Relaxed structures: SnGeSeTe

Sheets with different numbers of (001) layers were taken from layered SnGeSeTe, stacked as in the bulk. Indices refer to the conventional cell of the ordered crystal (Pmc21). Each sheet stands free in vacuum, and its atoms and in-plane lattice relaxed.

A sheet of SnGeSeTe (Pmc21), 2 layers, relaxed in rev-vdW-DF2 (VASP):
8
Lattice="4.1668 0 0 0 4.7359 0 0 0 21.8574" pbc="T T F"
Ge 0 0.522 6.594
Se 2.083 3.601 6.825
Te 0 1.139 9.278
Sn 2.083 3.236 9.57
Ge 0 4.229 12.278
Se 2.083 1.147 12.503
Te 0 3.595 15
Sn 2.083 1.475 15.213
